Tetragonal Au5AgP from first principles

This crystal was built from Pd5AgP (P4/mmm) by replacing Pd by Au.

The geometry is from r2SCAN (VASP, 500 eV cutoff) under symmetry constraints. Single-point runs followed with TASK (VASP). Values from the machine-learned potential PET-OMat-S and LDA (VASP) follow a separate relaxation.

Computing times, on virtual CPUs of a shared AMD EPYC server
Method | k-points | One run
r2SCAN (VASP) | 9×9×5 | 4.6 min on 2 CPUs
LDA (VASP) | 9×9×5 | 78 s on 1 CPU
revTPSS (VASP) | 9×9×5 | 6 min on 2 CPUs
TASK (VASP) | 9×9×5 | 3.1 min on 1 CPU
PET-OMat-S | n/a | under 1 s on 1 CPU
One run is the wall time to compute the 7-atom cell from scratch, at fixed geometry with those k-points, plus any analysis of its bands, orbitals and charges, which differs between methods.

The formation energy's elemental references include orthorhombic P. Optical values are for the mean permittivity over polarisations, from direct transitions, broadened by 0.1 eV or more, and lack excitons, local fields and phonons. They have a k-mesh of their own (16×16×10), which can leave them a few per cent off. Free electrons have Gaussian fillings of 0.2 eV here, and an assumed damping of 0.1 eV. In tests on known metals, the reflectance of orange or red light was typically 5 points off, but up to 30 in coloured ones such as copper and gold. In tests on known crystals, the index and extinction at 193 nm were typically 0.1 off, and at times 0.6. TASK is a meta-GGA for band gaps, whose exchange depends strongly on the kinetic energy density, with LDA correlation. The density of states is a broadened average over interpolated bands, and can be 20% or more from the value at the Fermi level itself.

The crystal is tetragonal, P4/mmm (No. 123), with a = 4.232 Å, c = 6.977 Å. Its sites are P 1b (0, 0, 1/2); Au 1a (0, 0, 0), 4i (0, 1/2, 0.285); Ag 1c (1/2, 1/2, 0).

Property | r2SCAN | PET-OMat-S | TASK | LDA
Formation energy (eV/atom) | 0.076 | 0.047 | n/a | 0.062
Volume per atom (Å³) | 17.85 | 18.22 | n/a | 16.92
Reflectance at 589 nm (%) | 65.8 | n/a | 66.6 | 65.4
Refractive index at 589 nm | 1.87 | n/a | 2.02 | 1.84
Extinction coefficient at 193 nm | 1.67 | n/a | 1.66 | 1.66
Bulk modulus (GPa) | n/a | 111 | n/a | n/a
Density of states at E_F (states/eV per atom) | 0.31 | n/a | 0.29 | 0.32

It has no band gap in r2SCAN.

At 0 K, PET-OMat-S finds no imaginary vibration in a supercell of 28 atoms. In r2SCAN it is unstable against its elements.